Crystal record: Mg4La4BiAs3O2 (Amm2)

This crystal was built from Mg2La2Sb2N (I4/mmm) by replacing N by O, then replacing 25% of the Sb by Bi in an ordered pattern, then replacing Sb by As.

We optimised the atoms and lattice with plane-wave r2SCAN, keeping the symmetry. For comparison we relaxed it with the hybrid HSE06 and PBEsol.

Computing times, on virtual CPUs of a shared AMD EPYC server
Method | k-points | One run
r2SCAN | 5×5×5 | 2.5 min on 1 CPU
PBEsol | 5×5×5 | 1.6 min on 1 CPU
r2SCAN+D3(BJ)-ATM | 5×5×5 | 1.6 min on 1 CPU
HSE06 | 5×5×5 | 2.6 min on 8 CPUs
One run is the wall time to compute the 14-atom cell from scratch, at fixed geometry with those k-points, plus any analysis of its bands, orbitals and charges, which differs between methods.

HSE06 tends to make a metal's bands too wide and its moments too large, so a GGA is often nearer to measurement. The density of states is a broadened average over interpolated bands, and can be 20% or more from the value at the Fermi level itself.

The crystal is orthorhombic, Amm2 (No. 38), with a = 6.136 Å, b = 6.135 Å, c = 15.980 Å. Its sites are O 2a (0, 0, 0.9984), 2b (1/2, 0, 0.4966); Mg 8f (0.255, 0.254, 0.4977); Bi 2a (0, 0, 0.6263); As 2b (1/2, 0, 0.1253), 2b (1/2, 0, 0.8757), 2a (0, 0, 0.3750); La 2a (0, 0, 0.8360), 2b (1/2, 0, 0.3305), 2b (1/2, 0, 0.6728), 2a (0, 0, 0.1728).

At 0 K, PBEsol finds no imaginary vibration at the zone centre, though the machine-learned potential MACE-MPA-0 finds it unstable, with imaginary vibration at the zone centre (down to 34i cm⁻¹).

Formation energy (eV/atom): r2SCAN gives −1.610, HSE06 gives −1.566, PBEsol gives −1.466
Volume per atom (Å³): r2SCAN gives 21.48, HSE06 gives 21.33, PBEsol gives 20.97
Bulk modulus (GPa): r2SCAN gives 79, PBEsol gives 79
Density of states within 0.4 eV of E_F (states/eV per atom): r2SCAN gives 0.44, HSE06 gives 0.37, PBEsol gives 0.46
Shear modulus (GPa): r2SCAN gives 50, PBEsol gives 49

It has no band gap in r2SCAN, and the states at the Fermi level are mainly La d. It has none in HSE06 either.